Sr3LaPd4As4 (C2/m)

This crystal was modelled from LaPdAs (P63/mmc) by replacing 75% of the La by Sr in an ordered pattern.

Method
The geometry is from r2SCAN (500 eV cutoff) under symmetry constraints. Values from the hybrid HSE06, PBEsol and the machine-learned potential SevenNet-0 follow a separate relaxation.

Computing times, on virtual CPUs of a shared AMD EPYC server
Method | k-points | One run
r2SCAN | 7×7×7 | 2 min on 2 CPUs
PBEsol | 7×7×7 | 81 s on 2 CPUs
HSE06 | 7×7×7 | 85 s on 16 CPUs
SevenNet-0 | n/a | under 1 s on 1 CPU
One run is the wall time to compute the 12-atom cell from scratch, at fixed geometry with those k-points, plus any analysis of its bands, orbitals and charges, which differs between methods.

HSE06 tends to make a metal's bands too wide and its moments too large, so a GGA is often nearer to measurement. The density of states is a broadened average over interpolated bands, and can be 20% or more from the value at the Fermi level itself.

Structure
data_Sr3LaPd4As4
_symmetry_space_group_name_H-M 'C2/m'
_symmetry_Int_Tables_number 12
_cell_length_a 18.922
_cell_length_b 4.309
_cell_length_c 7.476
_cell_angle_alpha 90
_cell_angle_beta 113.26
_cell_angle_gamma 90
loop_
_atom_site_label
_atom_site_fract_x
_atom_site_fract_y
_atom_site_fract_z
As1 0.1202 0 0.4549
As2 0.377 0 0.044
Pd1 0.1229 0 0.7885
Pd2 0.6244 0 0.2921
Sr1 0.2497 0 0.2499
Sr2 0 0 0
La1 0 0.5 0.5

Properties
Property | r2SCAN | HSE06 | PBEsol | SevenNet-0
Formation energy (eV/atom) | −1.179 | −1.214 | −1.046 | −1.060
Volume per atom (Å³) | 23.33 | 23.31 | 22.65 | 23.72
Bulk modulus (GPa) | 78 | n/a | 79 | 68
Density of states within 0.4 eV of E_F (states/eV per atom) | 0.44 | 0.29 | 0.52 | n/a
Shear modulus (GPa) | 35 | n/a | 35 | 23
Debye temperature from elasticity (K) | 266 | n/a | 265 | 216

It has no band gap in r2SCAN, and the states at the Fermi level are mainly As p and Pd d. It has none in HSE06 either.

Stability
At 0 K, PBEsol finds no imaginary vibration at the zone centre.